Ga6Al4As5P3Sb2 (C2)

Ga6Al4As5P3Sb2 was modelled from Ga3Al2P4Sb (Imm2; itself made from GaP by substitution) by replacing 62.5% of the P by As in an ordered pattern.

How was it computed?
Structure relaxed by HSE06 in the program VASP. Also run on that structure: G0W0@r2SCAN (VASP).

Computing times, on virtual CPUs of a shared AMD EPYC server
Method | k-points | One run
HSE06 (VASP) | 2×2×2 | 7.6 min on 16 CPUs
r2SCAN (VASP) | 4×4×4 | 3.3 min on 8 CPUs
TASK (VASP) | 4×4×4 | 4.7 min on 4 CPUs
B1WC (VASP) | 2×2×2 | 4.2 min on 16 CPUs
G0W0@r2SCAN (VASP) | 2×2×2 | 31 min on 16 CPUs
One run is the wall time to compute the 20-atom cell from scratch, at fixed geometry with those k-points, plus any analysis of its bands, orbitals and charges, which differs between methods. Semilocal runs correct the energies, forces and stresses of HSE06 (VASP) for a coarse k-mesh, and a single run's time leaves them out.

The G0W0@r2SCAN gap is rough, as its basis and k-mesh aren't fully converged. Spin-orbit coupling is left out of the properties listed below, though the crystal holds Sb. The formation energy's elemental references include orthorhombic P. The HSE06 k-mesh is coarse, which can put its gap about 0.1 eV off.

Where are the atoms?
The crystal is monoclinic (C2). Its primitive cell in extended XYZ format, in Å:
20
Lattice="4.0337 -4.0355 0 4.0339 4.0357 0 -2.0169 -2.0179 14.2668" pbc="T T T"
Al 4.032 -4.024 11.599
Al 4.036 -0.011 11.599
Al 4.019 -4.034 5.509
Al 4.049 -0.002 5.509
As 4.034 -2.018 10.186
As 0 -2.018 10.206
As 4.034 -2.018 4.099
As 4.034 2.018 4.102
As 6.051 0 1.322
P 2.017 0 1.318
P 2.017 -4.036 12.905
P 2.017 0 12.902
Ga -1.977 -2.018 14.224
Ga 1.977 -2.017 14.224
Ga 2.011 -2.01 8.781
Ga 2.023 2.01 8.781
Ga 2.016 -1.973 2.679
Ga 2.018 1.973 2.679
Sb 2.017 -4.036 7.169
Sb 2.017 0 7.143

What is known of its stability?
At 0 K, the machine-learned potential MACE-MPA-0+D3(BJ) finds no imaginary vibration in a supercell of 80 atoms. Its HSE06 energy of mixing from Ga3Al2P4Sb and Ga3Al2As4Sb in the Imm2 structure is +4 meV/atom.

What does the calculation predict?
Property | HSE06 | G0W0@r2SCAN
Band gap (eV) | 1.46 | 1.58
Formation energy (eV/atom) | −0.464 | n/a
Volume per atom (Å³) | 23.22 | n/a

In HSE06 the gap is direct in this ordered cell; the valence edge is mainly Sb p and As p. Local-orbital LDA in the program GPAW disagrees on the band gap, giving 0.58 eV. PBEsol in the program VASP disagrees on the band gap, giving 0.63 eV.